Computed properties of PbHgZn2Se4 (P3m1)

This crystal was modelled from PbCdZn2Se4 (P3m1; itself made from CdSe by substitution) by replacing Cd by Hg.

Method
We optimised the atoms and lattice with plane-wave HSE06 in VASP, keeping the symmetry. For comparison we relaxed it with r2SCAN (VASP) and the machine-learned potential MACE-MPA-0.

Computing times, on virtual CPUs of a shared Intel Xeon server
Method | k-points | One run
HSE06 (VASP) | 4×4×1 | not given
r2SCAN (VASP) | 7×7×2 | not given
TASK (GPAW) | 7×7×2 | 2.6 min on 2 CPUs
SCAN (VASP) | 7×7×2 | not given
revPBE0 (VASP) | 4×4×1 | not given
MACE-MPA-0 | n/a | under 1 s on 1 CPU
One run is the wall time to compute the 8-atom cell from scratch, at fixed geometry with those k-points, plus any analysis of its bands, orbitals and charges, which differs between methods. Semilocal runs correct the energies, forces and stresses of HSE06 (VASP) for a coarse k-mesh, and a single run's time leaves them out.

A machine-learned potential finds that this structure, once disturbed, distorts and gains at least 32 meV per atom. Spin-orbit coupling is left out of the properties listed below, though the crystal holds Hg and Pb. The HSE06 k-mesh is coarse, which can put its gap about 0.05 eV off.

Structure
Trigonal, P3m1 (No. 156), with a = 4.185 Å, c = 14.901 Å
Zn 1b (1/3, 2/3, 0.2771), 1a (0, 0, 0.4910)
Se 1b (1/3, 2/3, 0.4466), 1a (0, 0, 0.2282), 1b (1/3, 2/3, 0.9094), 1a (0, 0, 0.6613)
Hg 1b (1/3, 2/3, 0.7269)
Pb 1a (0, 0, 0.0112)

Zn has 4 Se at 2.51 to 2.54 Å; Hg has 4 Se at 2.61 to 2.72 Å; Pb has 4 Se at 2.85 to 3.23 Å.

Properties
Property | Method and value
Band gap (eV) | HSE06 gives 1.51, r2SCAN gives 1.01
Formation energy (eV/atom) | HSE06 gives −0.557, r2SCAN gives −0.537, MACE-MPA-0 gives −0.470
Volume per atom (Å³) | HSE06 gives 28.25, r2SCAN gives 27.94, MACE-MPA-0 gives 28.98
Harmonic-mean electron mass (m_e) | HSE06 gives 0.615, r2SCAN gives 0.607
Harmonic-mean hole mass (m_e) | HSE06 gives 0.64, r2SCAN gives 0.67

In HSE06 the gap is indirect. revPBE0 typically makes a semiconductor's gap 0.6 eV too wide. The hybrid revPBE0 in the program VASP disagrees on the band gap, giving 2.34 eV.

Stability
At 0 K, MACE-MPA-0 finds a vibration that is very soft or unstable.